Cubic Rb2NaIrO6 from first principles

The starting structure is a calculated one from the Alexandria database (agm004934859).

The geometry is from r2SCAN (VASP, 520 eV cutoff) under symmetry constraints. Single-point runs followed with G0W0@r2SCAN (VASP). Values from PBEsol (VASP) follow a separate relaxation.

Computing times, on virtual CPUs of a shared Intel Xeon server
Method | k-points | One run
r2SCAN (VASP) | 6×6×6 | 3.8 min on 1 CPU
PBEsol (VASP) | 6×6×6 | 1.7 min on 1 CPU
MS0 (VASP) | 6×6×6 | 2.8 min on 1 CPU
mBJ (VASP) | 6×6×6 | 12 min on 1 CPU
HSE06 (VASP) | 3×3×3 | 7.7 min on 8 CPUs
SCAN0 (VASP) | 3×3×3 | 2.5 min on 8 CPUs
G0W0@r2SCAN (VASP) | 4×4×4 | 9.2 min on 16 CPUs
evGW0@PBEsol (VASP) | 2×2×2 | 5.1 min on 4 CPUs
One run is the wall time to compute the 10-atom cell from scratch, at fixed geometry with those k-points, plus any analysis of its bands, orbitals and charges, which differs between methods. Semilocal runs correct the energies, forces and stresses of HSE06 (VASP) for a coarse k-mesh, and a single run's time leaves them out.

The G0W0@r2SCAN gap is rough, as its basis and k-mesh aren't fully converged. Spin-orbit coupling is left out of the properties listed below, though the crystal holds Ir. Optical values are for the mean permittivity over polarisations, from direct transitions, broadened by 0.1 eV or more, and lack excitons, local fields and phonons. They have a k-mesh of their own (10×10×10), which can leave them a few per cent off. For G0W0@r2SCAN they come from the transitions of r2SCAN, all moved by the difference between the direct gaps, which can jump by a few tenths of an eV where that gap changes its k-point or its bands. The onset of absorption is not the band gap. In tests on known crystals, it was typically 23% too low in PBEsol and 8% too low in r2SCAN.

The crystal is cubic, Fm-3m (No. 225), with a = 8.440 Å. Its sites are O 24e (0, 0, 0.280); Na 4a (0, 0, 0); Rb 8c (1/4, 1/4, 1/4); Ir 4b (0, 0, 1/2).

At 0 K, PBEsol finds no imaginary vibration at the zone centre.

Band gap (eV): r2SCAN gives 0.45, G0W0@r2SCAN gives 1.71, PBEsol gives 0.30
Formation energy (eV/atom): r2SCAN gives −1.118, PBEsol gives −1.078
Volume per atom (Å³): r2SCAN gives 15.03, PBEsol gives 14.96
Onset of strong absorption (10 per μm), in eV: r2SCAN gives 1.36, G0W0@r2SCAN gives 2.53, PBEsol gives 1.23

In r2SCAN the gap is nearly direct; the valence edge is mainly O p; the conduction edge is mainly Ir d and O p. In GPAW, PBEsol gives an onset of strong absorption (10 per μm) of 1.36 eV (while in VASP it gives 1.23 eV). The self-consistent evGW0@PBEsol in the program VASP gives a band gap of 1.85 eV. The hybrid HSE06 in the program VASP disagrees on the formation energy, giving −0.777 eV/atom.